Tetragonal CuPt2Zn from first principles

CuPt2Zn was derived from RhPt2Zn (I-4m2) by replacing Rh by Cu.

Method
We optimised the atoms and lattice with plane-wave r2SCAN in our DFT code, keeping the symmetry. For comparison we relaxed it with the hybrid HSE06 (our DFT code).

Computing times, on virtual CPUs of a shared AMD EPYC server
Method | k-points | One run
r2SCAN (our DFT code) | 14×14×14 | 1.8 min on 1 CPU
TM (VASP) | 14×14×14 | not given
MS2 (VASP) | 14×14×14 | not given
HSE03 (our DFT code) | 11×11×11 | 48 s on 8 CPUs
HSE06 (our DFT code) | 11×11×11 | 49 s on 8 CPUs
One run is the wall time to compute the 4-atom cell from scratch, at fixed geometry with those k-points, plus any analysis of its bands, orbitals and charges, which differs between methods.

The plasma energy is the unscreened one, from the bands' slopes on the Fermi surface, which was sampled on a fine grid of its own, and not on the k-mesh. It is not the plasmon's energy, which is shifted by transitions between bands. Among metals that have been measured, Drude fits to optical data mostly come within 10% of such values for simple and noble metals. They are up to about 40% lower for transition metals and their compounds, and lower still for strongly correlated ones. The mean over directions is a root mean square. Spin-orbit coupling can matter with Pt: in tests on metals with 5d elements, it lowered the plasma energy by 5% typically and 17% at most. The resistivity is only the part that phonons cause in a perfect, ordered crystal, by the Boltzmann equation with harmonic phonons and no thermal expansion. In tests, half of 74 compounds measured 1.1 to 2 times r2SCAN's value, or 1.2 to 2.1 times PBEsol's, in part from their defects. A quarter measured more, carbides often several times as much, and a few about a third less than was computed. Spin-orbit coupling is left out, and can matter with Pt: in tests with Ta, W, Re, Ir and Pt, leaving it out put the resistivity 4 to 36% low. The mean over directions is the inverse of the mean conductivity, and is near a polycrystal's value. HSE06 tends to make a metal's bands too wide and its moments too large, so a GGA is often nearer to measurement.

Structure
The crystal is tetragonal (I-4m2). Its primitive cell in extended XYZ format, in Å:
4
Lattice="-1.8994 1.8994 3.886 1.8994 -1.8994 3.886 1.8994 1.8994 -3.886" pbc="T T T"
Zn 0 1.899 1.943
Cu 0 0 0
Pt 0 0 3.886
Pt 1.899 0 1.943

Stability
At 0 K, r2SCAN finds no imaginary vibration in a supercell of 500 atoms.

Properties
Method | Formation energy (eV/atom) | Volume per atom (Å³) | Resistivity from phonons at 300 K (mean over directions), in μΩ cm | Drude plasma energy (mean over directions), in eV
r2SCAN | −0.296 | 14.02 | 13.7 | 5.51
HSE06 | −0.357 | 14.17 | n/a | n/a

It has no band gap in r2SCAN, and the states at the Fermi level are mainly Pt d. It has none in HSE03 or HSE06 either.